Relaxed structures: Hf4C3N

Films of Hf4C3N with (11-20) faces were cut to different thicknesses. Each has the bulk's composition, and bare surfaces. Indices refer to the conventional cell of the ordered crystal (R-3m). On the cubic axes of the simpler crystal in which C and N aren't told apart, (11-20) is of the type {110}. The in-plane lattice was held at the bulk's, and all atoms relaxed.

The (11-20) surface of Hf4C3N (R-3m), 4.9 Å film, relaxed in PBEsol (Quantum ESPRESSO):
24
Lattice="10.7375 0 0 -0.9811 5.5355 0 0 0 16.2423" pbc="T T F"
C 5.369 0 6.532
C 2.389 1.33 6.505
C 7.367 4.206 6.505
Hf 9.314 0.746 6.613
Hf 6.345 2.086 6.598
N -0.491 2.768 6.647
Hf 3.412 3.449 6.598
Hf 0.442 4.79 6.613
N 0 0 8.121
Hf 3.893 0.672 8.121
C 7.837 1.404 8.121
Hf 0.992 2.056 8.121
C 4.878 2.768 8.121
Hf 8.764 3.479 8.121
C 1.919 4.131 8.121
Hf 5.863 4.863 8.121
Hf 9.314 0.746 9.629
Hf 6.345 2.086 9.644
N -0.491 2.768 9.595
Hf 3.412 3.449 9.644
Hf 0.442 4.79 9.629
C 5.369 0 9.71
C 2.389 1.33 9.738
C 7.367 4.206 9.738

The (11-20) surface of Hf4C3N (R-3m), 6.5 Å film, relaxed in PBEsol (Quantum ESPRESSO):
32
Lattice="10.7375 0 0 -0.9811 5.5355 0 0 0 17.8634" pbc="T T F"
C 5.369 0 6.588
C 2.364 1.338 6.569
Hf 6.33 2.069 6.624
Hf 3.426 3.467 6.624
C 7.392 4.197 6.569
Hf 9.293 0.709 6.653
N -0.491 2.768 6.715
Hf 0.464 4.826 6.653
N 0 0 8.032
Hf 3.902 0.683 8.026
C 7.829 1.394 8.035
Hf 0.998 2.065 8.02
C 4.878 2.768 8.038
Hf 8.758 3.471 8.02
C 1.927 4.141 8.035
Hf 5.854 4.853 8.026
C 5.369 0 9.826
Hf 9.249 0.703 9.843
C 2.417 1.373 9.829
Hf 6.345 2.085 9.837
N -0.491 2.768 9.832
Hf 3.411 3.45 9.837
C 7.339 4.162 9.829
Hf 0.508 4.833 9.843
N 0 0 11.148
Hf 3.917 0.699 11.24
Hf 0.954 2.058 11.21
Hf 8.802 3.477 11.21
Hf 5.84 4.837 11.24
C 7.883 1.43 11.294
C 4.878 2.768 11.275
C 1.873 4.106 11.294

The (11-20) surface of Hf4C3N (R-3m), 8.1 Å film, relaxed in PBEsol (Quantum ESPRESSO):
40
Lattice="10.7375 0 0 -0.9811 5.5355 0 0 0 19.4845" pbc="T T F"
C 5.369 0 6.523
C 2.35 1.334 6.518
C 7.407 4.201 6.518
Hf 6.344 2.073 6.609
Hf 3.413 3.463 6.609
Hf 9.315 0.73 6.657
N -0.491 2.768 6.699
Hf 0.442 4.805 6.657
C 4.878 2.768 8.043
N 0 0 8.099
Hf 3.906 0.68 8.077
C 7.832 1.397 8.07
Hf 1.006 2.063 8.084
Hf 8.751 3.472 8.084
C 1.924 4.138 8.07
Hf 5.85 4.856 8.077
C 5.369 0 9.742
Hf 9.258 0.701 9.742
C 2.423 1.359 9.742
Hf 6.339 2.086 9.742
N -0.491 2.768 9.742
Hf 3.417 3.45 9.742
C 7.333 4.176 9.742
Hf 0.499 4.835 9.742
N 0 0 11.385
Hf 3.906 0.68 11.407
C 7.832 1.397 11.414
Hf 1.006 2.063 11.401
C 4.878 2.768 11.441
Hf 8.751 3.472 11.401
C 1.924 4.138 11.414
Hf 5.85 4.856 11.407
Hf 9.315 0.73 12.827
N -0.491 2.768 12.786
Hf 0.442 4.805 12.827
Hf 6.344 2.073 12.875
Hf 3.413 3.463 12.875
C 5.369 0 12.962
C 2.35 1.334 12.966
C 7.407 4.201 12.966
